Tetragonal Ti4Pt4In2BiSb from first principles

This crystal was derived from Ti2Pt2InSb (I-42d) by replacing 50% of the Sb by Bi in an ordered pattern.

The geometry is from HSE06 (our DFT code, 420 eV cutoff) under symmetry constraints. Single-point runs followed with G0W0@PBE (VASP). Values from r2SCAN (our DFT code) and r2SCAN+SOC (our DFT code) follow a separate relaxation.

Computing times, on virtual CPUs of a shared Intel Xeon server
Method | k-points | One run
HSE06 (our DFT code) | 3×3×3 | 2.3 min on 2 CPUs
r2SCAN (our DFT code) | 5×5×5 | 1.7 min on 1 CPU
r2SCAN+SOC (our DFT code) | 5×5×5 | 2.6 min on 4 CPUs
B1WC (VASP) | 3×3×3 | not given
G0W0@PBE (VASP) | 3×3×3 | not given
One run is the wall time to compute the 12-atom cell from scratch, at fixed geometry with those k-points, plus any analysis of its bands, orbitals and charges, which differs between methods. Semilocal runs correct the energies, forces and stresses of HSE06 (our DFT code) and B1WC (VASP) for a coarse k-mesh, and a single run's time leaves them out.

The G0W0@PBE gap is rough, as its basis and k-mesh aren't fully converged. The HSE06 k-mesh is coarse, which can put its gap about 0.05 eV off.

The crystal is tetragonal, I-4 (No. 82), with a = 6.197 Å, c = 12.442 Å. Its sites are Ti 4f (0, 1/2, 0.0060), 4e (0, 0, 0.2448); In 2c (0, 1/2, 1/4), 2a (0, 0, 0); Bi 2d (1/2, 0, 1/4); Sb 2b (0, 0, 1/2); Pt 8g (0.245, 0.248, 0.3772).

At 0 K, HSE06 finds no imaginary vibration at the zone centre.

Band gap (eV): HSE06 gives 1.24, G0W0@PBE gives 0.95, r2SCAN gives 0.89, r2SCAN+SOC gives 0.80
Formation energy (eV/atom): HSE06 gives −0.857, r2SCAN gives −0.813, r2SCAN+SOC gives −0.794
Volume per atom (Å³): HSE06 gives 19.91, r2SCAN gives 20.14, r2SCAN+SOC gives 20.09
Harmonic-mean hole mass (m_e): r2SCAN gives 0.73, r2SCAN+SOC gives 0.73

In HSE06 the gap is direct. evGW@r2SCAN in the program VASP has no result, as it failed a test of convergence.